Relaxed structures: Ga3AlO6

The amount of Zn in Ga3AlO6 was varied, by putting it in place of one Ga atom (site 2 of 3) in cells of 30 and 20 atoms. In each cell the atoms and the lattice relaxed.

Zn substituting for Ga (site 2 of 3) in Ga3AlO6 (Cm), 11.1% Zn, spin-polarized, relaxed in PBEsol (VASP):
30
Lattice="-1.356 3.0274 5.5959 -4.7872 1.5127 -5.6266 -6.1433 -4.5401 -0.0318" pbc="T T T"
O -5.178 -0.005 -4.18
Ga -9.413 -1.527 -3.873
O -7.52 -1.462 -3.218
O -9.589 0.001 -2.474
O -3.527 1.516 -2.489
Zn -7.634 -3.028 -1.809
Ga -7.64 -0.004 -1.817
O -5.685 -0.01 -1.434
O -5.681 3.038 -1.44
Al -4.742 -1.512 -1.177
Al -10.879 -0.002 -1.21
Al -4.768 1.514 -1.192
O -7.996 1.51 -0.66
O -8.07 -1.461 -0.636
O -1.934 -0.052 -0.597
O -10.425 -0.007 0.511
O -4.335 1.511 0.54
O -4.312 -1.504 0.554
Ga -7.53 -1.512 1.104
Ga -1.372 -0.004 1.138
Ga -7.522 1.514 1.105
O -6.537 -3.022 1.383
O -6.548 -0.001 1.455
Ga -4.621 0.006 1.749
Ga -4.622 3.035 1.754
O -8.876 -1.567 2.387
O -2.716 0.005 2.435
O -4.802 1.511 3.159
Ga -2.85 1.518 3.818
O -6.973 0 4.177

Zn substituting for Ga (site 2 of 3) in Ga3AlO6 (Cm), 16.7% Zn, spin-polarized, relaxed in PBEsol (VASP):
20
Lattice="0.0025 -6.0557 -0.0008 6.1629 1.5113 0.042 -1.3522 3.0292 5.5947" pbc="T T T"
O 1.825 -3.017 0.582
O 1.849 -0.011 0.58
Ga 4.779 -1.517 1.175
Ga 4.789 1.511 1.178
O 5.777 -3.026 1.462
O 5.763 -0.007 1.523
Ga 1.534 -4.547 1.782
Ga 1.527 -1.509 1.801
O 3.43 1.564 2.448
O 3.427 -1.565 2.453
O 1.291 0.01 3.145
O 1.343 -3.038 3.189
Zn 3.317 -0.001 3.848
Ga 3.308 3.026 3.847
O -0.83 -1.516 4.205
O -0.89 1.519 4.191
Al 0.047 0.007 4.443
Al 0.054 -3.031 4.451
O 2.897 -1.564 5.03
O 2.896 1.56 5.027
